GaInY2N4 (P4/mmm)

This crystal was built from ScInAl2N4 (P4/mmm; itself made from ScN by substitution) by replacing Sc by Ga, then replacing Al by Y.

How was it computed?
Quantum ESPRESSO relaxed the cell in PBEsol, with GBRV 1.5 ultrasoft PBEsol pseudopotentials, cutoffs of 50 Ry for the orbitals and 400 Ry for the density, and Gaussian smearing of 0.1 eV. A copy was also relaxed with the machine-learned potential PET-MAD-S 1.6.

Computing times, on virtual CPUs of a shared server
Method | k-points | One run
PBEsol (Quantum ESPRESSO) | 12×12×4 | 2.6 min on 6 CPUs
r2SCAN (VASP) | 12×12×4 | not given
PET-MAD-S 1.6 | n/a | under 1 s on 1 CPU
One run is the wall time to compute the 8-atom cell from scratch, at fixed geometry with those k-points, plus any analysis of its bands, orbitals and charges, which differs between methods.

A machine-learned potential finds that this structure, once disturbed, distorts and gains at least 76 meV per atom. The density of states is a broadened average over interpolated bands, and can be 20% or more from the value at the Fermi level itself. The orbitals' densities at the program's own Fermi level add up to more than the PBEsol density of states. Two such values in three are over 10% too low, and some by half.

Where are the atoms?
The crystal is tetragonal (P4/mmm). Its primitive cell in fractional coordinates:
a, b, c = 3.333, 3.333, 9.359 Å; α, β, γ = 90°, 90°, 90°
N 0 0 0.5
N 0.5 0.5 0.2348
N 0 0 0
N 0.5 0.5 0.7652
Y 0 0 0.7594
Y 0 0 0.2406
Ga 0.5 0.5 0
In 0.5 0.5 0.5

What does the calculation predict?
Method | Formation energy (eV/atom) | Volume per atom (Å³) | Bulk modulus (GPa) | Density of states at E_F (states/eV per atom)
PBEsol | −0.809 | 12.99 | n/a | 0.07
PET-MAD-S 1.6 | −0.914 | 13.18 | 163 | n/a

It has no band gap in PBEsol, and the states at the Fermi level are mainly N p.

What is known of its stability?
At 0 K, PET-MAD-S 1.6 finds it unstable, with imaginary vibration at the zone centre (down to 231i cm⁻¹).